CsRb3H2Br2 (I4/mmm)

CsRb3H2Br2 was modelled from Cs2ClBr (P4/mmm; itself made from CsCl by substitution) by replacing 75% of the Cs by Rb in an ordered pattern, then replacing Cl by H.

How was it computed?
VASP relaxed the cell in PBE, with PBE PAW potentials (H, Br, Rb_sv, Cs_sv), a 520 eV cutoff, Gaussian smearing of 0.02 eV. That geometry also served for the hybrid HSE06@PBE (GPAW). A copy was also relaxed with the machine-learned potential SevenNet-0.

Computing times, on virtual CPUs of a shared server
Method | k-points | One run
PBE (VASP) | 4×4×4 | not given
rSCAN (GPAW) | 4×4×4 | 5.1 min on 2 CPUs
HSE06@PBE (GPAW) | 2×2×2 | 56 s on 2 CPUs
SevenNet-0 | n/a | under 1 s on 1 CPU
One run is the wall time to compute the 8-atom cell from scratch, at fixed geometry with those k-points, plus any analysis of its bands, orbitals and charges, which differs between methods.

A machine-learned potential finds that this structure, once disturbed, distorts and gains at least 7 meV per atom. The formation energy's elemental references include the Br2 molecule.

What does the calculation predict?
Band gap (eV): PBE gives 2.78, HSE06@PBE gives 3.68
Formation energy (eV/atom): PBE gives −0.954, SevenNet-0 gives −0.963
Volume per atom (Å³): PBE gives 39.69, SevenNet-0 gives 41.59
Bulk modulus (GPa): PBE gives 11, SevenNet-0 gives 23

In PBE the gap is indirect; the valence edge is mainly H s; the conduction edge is mainly Rb s and Br s. LDA in the program GPAW disagrees on the volume per atom, giving 34.67 Å³. Local-orbital LDA in the program SIESTA disagrees on the volume per atom, giving 34.87 Å³.

What is known of its stability?
At 0 K, PBE finds it unstable, with imaginary vibration at the zone centre (down to 57i cm⁻¹).

Where are the atoms?
The crystal is tetragonal (I4/mmm). Its primitive cell in POSCAR format:
CsRb3H2Br2
1.0
-4.7903 4.7903 0
-4.7903 -4.7903 0
4.7903 0 6.9187
H Br Rb Cs
2 2 3 1
Direct
0.25 0.25 0.5
0.75 0.75 0.5
0.0071 0.5071 0.0142
0.4929 0.9929 0.9858
0 0 0
0.5 0.5 0
0.25 0.75 0.5
0.75 0.25 0.5